Relaxed structures: Re2SSe2Te

In Re2SSe2Te, one Re atom in 12 (next to 3 Re, 1 S, 3 Se and 2 Te) was replaced by Cr or Sb. All runs used one cell of 36 atoms, in which the atoms and the lattice relaxed.

Re2SSe2Te (P-1), relaxed in r2SCAN+D3(BJ):
{"group": "P-1", "cell": {"a": 6.644, "b": 6.722, "c": 6.806, "alpha": 90.18, "beta": 118.37, "gamma": 103.59}, "sites": [["Re", "2i", 0.0105, 0.0039, 0.2054], ["Re", "2i", 0.4312, 0.0106, 0.1752], ["S", "2i", 0.2242, 0.2628, 0.093], ["Se", "2i", 0.2357, 0.7392, 0.857], ["Se", "2i", 0.2435, 0.1867, 0.624], ["Te", "2i", 0.2825, 0.7515, 0.4028]]}

Re2SSe2Te (P-1), relaxed in rVV10:
{"group": "P-1", "cell": {"a": 6.742, "b": 6.76, "c": 6.928, "alpha": 118.39, "beta": 90.12, "gamma": 103.62}, "sites": [["Re", "2i", 0.004, 0.0108, 0.2052], ["Re", "2i", 0.0103, 0.431, 0.175], ["S", "2i", 0.266, 0.2244, 0.0927], ["Se", "2i", 0.1903, 0.2434, 0.6241], ["Se", "2i", 0.2653, 0.7648, 0.1433], ["Te", "2i", 0.2531, 0.7178, 0.597]]}

Re2SSe2Te (P-1), relaxed in HSE06+D3(BJ):
{"group": "P-1", "cell": {"a": 6.425, "b": 6.55, "c": 6.714, "alpha": 118.33, "beta": 90.5, "gamma": 103.97}, "sites": [["Re", "2i", 0.0046, 0.0116, 0.2067], ["Re", "2i", 0.0107, 0.4311, 0.1745], ["S", "2i", 0.2747, 0.2276, 0.0946], ["Se", "2i", 0.1956, 0.247, 0.6268], ["Se", "2i", 0.2722, 0.7697, 0.1487], ["Te", "2i", 0.2577, 0.7188, 0.5972]]}

Cr substituting for Re (next to 3 Re, 1 S, 3 Se and 2 Te) in Re2SSe2Te (P-1), 1 in 12, spin-polarized, relaxed in r2SCAN+D3(BJ):
36
Lattice="-1.7571 -4.9622 -6.5956 1.5826 -6.9837 6.3587 -8.2863 -0.9969 6.3799" pbc="T T T"
S -4.158 -6.269 -1.87
Se -0.937 -6.576 -1.826
Te -2.451 -3.319 -1.707
Re -5.645 -7.036 -0.255
Re -0.8 -10.727 -0.204
Re -2.797 -7.193 -0.195
Re -1.135 -4.928 -0.051
Re -4.048 -4.749 -0.103
Cr -7.656 -4.936 -0.04
Se -7.52 -8.39 0.972
Se -0.879 -8.42 1.045
Se -4.128 -2.436 1.119
Se -2.642 -11.354 1.432
Te -4.366 -8.635 1.413
S -9.252 -5.607 1.459
Te -0.992 -2.63 1.537
S -2.659 -5.66 1.553
Se -5.851 -5.43 1.564
Te -7.48 -10.32 4.606
Se -2.615 -7.558 4.597
S -5.83 -7.274 4.581
S 0.821 -7.281 4.624
Te -4.084 -4.322 4.738
Se -5.804 -1.535 4.761
Se -4.405 -10.465 4.984
Se -7.582 -4.527 5.096
Se -0.961 -4.539 5.158
Re -4.46 -8.193 6.247
Re -7.316 -8.044 6.206
Re -0.712 -8.01 6.225
Re -5.667 -5.75 6.334
Re -7.687 -2.199 6.325
Re -2.785 -5.946 6.402
Te -5.986 -9.652 7.872
S -4.308 -6.676 8.01
Se -7.521 -6.38 7.966

Cr substituting for Re (next to 3 Re, 1 S, 3 Se and 2 Te) in Re2SSe2Te (P-1), 1 in 12, spin-polarized, relaxed in rVV10:
36
Lattice="-1.7948 -5.0537 -6.6257 1.616 -7.086 6.3679 -8.421 -1.0031 6.3884" pbc="T T T"
Se -0.951 -6.683 -1.871
S -4.229 -6.365 -1.914
Te -2.486 -3.367 -1.749
Re -5.758 -7.134 -0.281
Re -0.81 -10.905 -0.216
Re -2.85 -7.307 -0.211
Cr -7.816 -5.057 -0.068
Re -1.154 -5.008 -0.059
Re -4.107 -4.822 -0.118
Se -7.651 -8.527 0.976
Se -0.901 -8.555 1.057
Se -4.198 -2.474 1.14
Se -2.69 -11.534 1.45
Te -4.453 -8.769 1.421
S -9.397 -5.695 1.469
S -2.705 -5.754 1.569
Se -5.974 -5.501 1.563
Te -1.003 -2.669 1.567
Te -7.591 -10.491 4.575
Se -2.651 -7.674 4.569
S -5.921 -7.382 4.555
S 0.845 -7.384 4.607
Te -4.147 -4.377 4.711
Se -5.901 -1.54 4.73
Se -4.464 -10.644 4.973
Se -7.699 -4.586 5.075
Se -0.963 -4.603 5.144
Re -4.531 -8.32 6.249
Re -7.435 -8.162 6.203
Re -0.714 -8.123 6.232
Re -5.753 -5.835 6.339
Re -7.802 -2.213 6.332
Re -2.826 -6.032 6.408
Te -6.094 -9.823 7.881
S -4.375 -6.78 8.04
Se -7.642 -6.476 8.003

Cr substituting for Re (next to 3 Re, 1 S, 3 Se and 2 Te) in Re2SSe2Te (P-1), 1 in 12, spin-polarized, relaxed in HSE06+D3(BJ):
36
Lattice="-1.7366 -4.8936 -6.2929 1.5618 -6.9096 6.0844 -8.1578 -0.9965 6.0888" pbc="T T T"
S -4.1 -6.192 -1.851
Se -0.926 -6.512 -1.808
Te -2.414 -3.272 -1.683
Re -0.782 -10.589 -0.177
Re -2.757 -7.115 -0.183
Re -5.557 -6.957 -0.233
Re -3.994 -4.69 -0.092
Re -1.119 -4.877 -0.043
Cr -7.518 -4.845 -0.024
Se -7.409 -8.29 0.988
Se -0.867 -8.316 1.065
Se -4.07 -2.405 1.119
Se -2.601 -11.209 1.448
Te -4.301 -8.55 1.414
S -9.12 -5.558 1.466
Te -0.99 -2.622 1.527
S -2.625 -5.6 1.556
Se -5.751 -5.361 1.579
Se -2.573 -7.492 4.329
S -5.742 -7.192 4.312
Te -7.362 -10.181 4.352
S 0.811 -7.198 4.36
Te -4.015 -4.27 4.473
Se -5.713 -1.552 4.48
Se -4.345 -10.343 4.695
Se -7.468 -4.491 4.816
Se -0.941 -4.499 4.878
Re -7.21 -7.951 5.936
Re -4.393 -8.11 5.97
Re -0.702 -7.926 5.956
Re -7.581 -2.202 6.039
Re -2.736 -5.89 6.119
Re -5.577 -5.686 6.056
Te -5.895 -9.543 7.601
S -4.239 -6.611 7.725
Se -7.404 -6.295 7.682
